Relaxed structures: Cu2CdSiS2Te2

In Cu2CdSiS2Te2, one Te atom in 8 was replaced by Cl, Br or Sb. All runs used one cell of 32 atoms, in which the atoms and the lattice relaxed.

Cl substituting for Te in Cu2CdSiS2Te2 (C2), 1 in 8, relaxed in r2SCAN:
32
Lattice="-2.5636 5.8976 5.3763 -2.54 -5.8242 5.3073 12.073 -0.0253 -0.2029" pbc="T T T"
Cu 2.204 0.023 1.491
S 6.518 -1.482 1.981
S 0.462 1.412 2.09
Si 4.756 -2.659 2.489
Si 10.801 0.21 2.456
S 3.006 -1.514 3.01
S 9.042 1.38 2.997
Cu 7.594 -0.27 3.517
Cu 1.259 -2.891 3.689
Cu 1.217 2.915 3.662
Cl 5.205 1.892 4.223
Te 5.531 -4.125 4.419
Te -0.521 -1.224 4.587
Te -0.5 4.63 4.592
Cd 9.415 -2.947 5.123
Cd 3.481 5.764 5.182
Cd 3.106 -0.545 5.358
Cd -2.513 2.797 5.365
Te 7.389 -1.105 5.905
Te 7.503 4.576 5.934
Te 1.494 -4.151 5.981
Te 1.589 1.715 5.952
Cu 5.749 -2.96 6.734
Cu -0.218 0.073 6.85
Cu 5.848 3.228 7.336
S 4.037 -1.615 7.521
S -1.993 1.435 7.516
Si 2.215 -2.687 7.9
Si -3.799 0.335 8.031
S 0.468 -1.529 8.404
S 6.47 1.396 8.422
Cu 4.693 0.025 8.982

Cl substituting for Te in Cu2CdSiS2Te2 (C2), 1 in 8, relaxed in PBEsol:
32
Lattice="-2.5312 5.8122 5.2988 -2.515 -5.7664 5.2567 12.0285 -0.0174 -0.1569" pbc="T T T"
Cu 2.194 0.023 1.49
S 6.519 -1.442 1.97
S 0.491 1.414 2.042
Si 4.755 -2.617 2.483
Si -1.248 0.234 2.623
S 2.982 -1.48 2.99
S 9.009 1.375 3.017
Cu 7.637 -0.315 3.507
Cu 1.239 2.878 3.595
Cu 1.286 -2.868 3.653
Cl 5.19 1.87 4.219
Te 5.54 -4.085 4.413
Te -0.485 -1.226 4.544
Te -0.46 4.556 4.547
Cd 9.402 -2.899 5.09
Cd 3.5 5.69 5.123
Cd -2.471 2.758 5.308
Cd 2.959 -0.642 5.359
Te 1.495 -4.125 5.911
Te 7.376 -1.121 5.874
Te 1.568 1.692 5.871
Te 7.49 4.509 5.872
Cu 5.754 -2.948 6.715
Cu -0.19 0.042 6.79
Cu 5.872 3.211 7.326
S 4.076 -1.596 7.44
S -1.928 1.405 7.419
Si 2.241 -2.67 7.832
Si -3.748 0.311 7.937
S 0.472 -1.514 8.326
S 6.457 1.367 8.363
Cu 4.717 0.001 8.891

Br substituting for Te in Cu2CdSiS2Te2 (C2), 1 in 8, relaxed in r2SCAN:
32
Lattice="-2.5204 5.7841 5.1711 -2.4736 -5.8536 5.2692 12.2663 -0.0488 0.0184" pbc="T T T"
Cu 2.322 -0.023 1.562
S 6.675 -1.564 2.085
S 0.506 1.311 2.109
Si 4.911 -2.708 2.623
Si 10.971 0.139 2.613
S 3.138 -1.545 3.111
S 9.175 1.279 3.112
Cu 1.314 2.912 3.577
Cu 1.358 -2.924 3.669
Cu 7.566 -0.238 3.707
Te 5.68 -4.2 4.519
Te -0.465 -1.272 4.482
Te -0.494 4.542 4.452
Br 5.705 1.391 4.728
Cd 3.555 5.658 5.147
Cd 9.734 2.696 5.205
Cd -2.435 -3.103 5.299
Cd 3.647 -0.261 5.288
Te 1.654 1.641 5.846
Te 7.66 4.473 5.861
Te 1.587 -4.163 5.958
Te 7.76 -1.393 5.989
Cu -0.187 0.032 6.713
Cu 5.94 -3.033 6.845
Cu 5.979 2.863 6.964
S 4.202 -1.614 7.35
S -1.975 1.354 7.296
Si -3.731 0.188 7.825
Si 2.357 -2.682 7.893
S 0.541 -1.496 8.258
S 6.75 1.26 8.374
Cu 4.951 -0.089 8.869

Br substituting for Te in Cu2CdSiS2Te2 (C2), 1 in 8, relaxed in PBEsol:
32
Lattice="-2.498 5.7214 5.1412 -2.4685 -5.794 5.2348 12.147 -0.0307 -0.0063" pbc="T T T"
Cu 2.29 -0.028 1.552
S 6.624 -1.52 2.053
S 0.52 1.304 2.085
Si 4.854 -2.666 2.597
Si 10.855 0.157 2.582
S 3.069 -1.508 3.09
S 9.054 1.3 3.086
Cu 1.302 2.856 3.548
Cu 1.342 -2.894 3.629
Cu 7.462 -0.192 3.66
Te -0.469 4.487 4.43
Te 5.628 -4.156 4.491
Te -0.457 -1.274 4.471
Br 5.617 1.43 4.659
Cd 3.525 5.606 5.103
Cd 3.588 -0.25 5.244
Cd 9.647 2.689 5.158
Cd -2.44 -3.068 5.264
Te 1.597 1.613 5.804
Te 7.571 4.437 5.793
Te 1.538 -4.125 5.896
Te 7.645 -1.358 5.912
Cu -0.19 -0.005 6.693
Cu 5.87 -2.997 6.787
Cu 5.899 2.837 6.87
S -1.929 1.343 7.244
S 4.177 -1.578 7.282
Si 2.345 -2.671 7.831
Si -3.707 0.193 7.774
S 0.511 -1.507 8.227
S 6.643 1.281 8.296
Cu 4.902 -0.079 8.791

Sb substituting for Te in Cu2CdSiS2Te2 (C2), 1 in 8, relaxed in r2SCAN:
32
Lattice="-2.5284 5.7712 5.1983 -2.5379 -5.8067 5.2328 12.3199 0.0103 -0.0395" pbc="T T T"
Cu 2.331 -0.02 1.553
S 6.656 -1.521 2.062
S 0.552 1.348 2.106
Si 4.854 -2.652 2.596
Si -1.249 0.233 2.591
S 3.075 -1.532 3.112
S 9.26 1.347 3.051
Cu 7.484 -0.037 3.605
Cu 1.332 2.88 3.644
Cu 1.321 -2.923 3.652
Te 5.675 -4.135 4.474
Te -0.478 -1.253 4.488
Sb 5.78 1.641 4.524
Te -0.494 4.518 4.479
Cd 3.613 5.666 5.136
Cd -2.506 -3.041 5.247
Cd 3.722 -0.046 5.18
Cd 9.765 2.742 5.16
Te 1.569 -4.15 5.934
Te 7.73 -1.277 5.907
Te 1.551 1.631 5.915
Te 7.713 4.521 5.87
Cu 5.907 -2.916 6.773
Cu -0.231 -0.033 6.779
Cu 5.915 2.885 6.781
S 4.129 -1.536 7.264
S -2.02 1.334 7.312
Si 8.514 0.219 7.789
Si 2.386 -2.703 7.862
S 0.557 -1.564 8.297
S 6.717 1.334 8.307
Cu 4.928 -0.048 8.814

Sb substituting for Te in Cu2CdSiS2Te2 (C2), 1 in 8, relaxed in PBEsol:
32
Lattice="-2.5078 5.7041 5.1614 -2.5226 -5.7363 5.1898 12.2295 0.0158 -0.0407" pbc="T T T"
Cu 2.308 -0.025 1.546
S 6.621 -1.484 2.03
S 0.578 1.35 2.08
Si 4.814 -2.609 2.574
Si -1.238 0.242 2.563
S 9.162 1.344 3.037
S 3.024 -1.497 3.1
Cu 1.313 -2.896 3.609
Cu 7.452 -0.06 3.57
Cu 1.332 2.841 3.608
Te 5.654 -4.088 4.446
Te -0.455 -1.24 4.459
Sb 5.779 1.626 4.512
Te -0.471 4.455 4.459
Cd 3.698 -0.022 5.128
Cd 9.689 2.727 5.116
Cd 3.592 5.614 5.091
Cd -2.487 -2.988 5.203
Te 7.629 4.462 5.818
Te 1.538 -4.104 5.872
Te 7.646 -1.269 5.851
Te 1.522 1.604 5.86
Cu 5.847 -2.887 6.731
Cu -0.242 -0.04 6.734
Cu 5.864 2.853 6.769
S 4.115 -1.5 7.19
S -1.983 1.332 7.242
Si 8.45 0.229 7.726
Si 2.371 -2.672 7.8
S 0.533 -1.535 8.239
S 6.638 1.331 8.263
Cu 4.896 -0.058 8.737
